Computed properties of Li2CoCrO4 (C2/m)

The starting structure is that of LiCoO2 (R-3m), with 1/2 of the Co replaced by Cr in one ordered arrangement.

How was it computed?
Structure relaxed by PBEsol in the program VASP. Also run on that structure: the hybrid HSE06 (VASP). Relaxed separately: the machine-learned potential PET-OMat-S.

Computing times, on virtual CPUs of a shared Intel Xeon server
Method | k-points | One run
PBEsol (VASP) | 6×6×6 | 3.9 min on 16 CPUs
HSE06 (VASP) | 3×3×3 | 18 min on 16 CPUs
PET-OMat-S | n/a | under 1 s on 1 CPU
One run is the wall time to compute the 16-atom cell from scratch, at fixed geometry with those k-points, plus any analysis of its bands, orbitals and charges, which differs between methods.

The HSE06 k-mesh misses a band edge, which was reached by a step of 0.27 eV along the PBEsol bands. Bulk Li2CoCrO4 was computed with one antiparallel order, which can lower its symmetry. At its relaxed geometry under PBEsol, the parallel order ends about 90 meV per magnetic atom higher, and no other order was tried.

What does the calculation predict?
Property | Method and value
Band gap (eV) | PBEsol gives 0.66, HSE06 gives 3.73
Formation energy (eV/atom) | PBEsol gives −1.857
Volume per atom (Å³) | PBEsol gives 8.19, PET-OMat-S gives 8.67
Bulk modulus (GPa) | PET-OMat-S gives 129
Harmonic-mean hole mass (m_e) | PBEsol gives 2.69

In PBEsol the gap is direct; the valence edge is mainly Cr d, Co d and O p; the conduction edge is mainly Co d.

What is known of its stability?
At 0 K, PET-OMat-S finds no imaginary vibration in a supercell of 32 atoms.

Where are the atoms?
Monoclinic, C2/m (No. 12), with a = 9.577 Å, b = 2.827 Å, c = 4.914 Å, β = 99.8°
Li 4i (0.254, 0, 0.256)
O 4i (0.115, 0, 0.864), 4i (0.610, 0, 0.375)
Cr 2b (0, 1/2, 0)
Co 2c (0, 0, 1/2)

Li has 6 O at 2.05 to 2.15 Å; Cr has 6 O at 1.96 to 1.97 Å; Co has 6 O at 1.92 to 1.93 Å.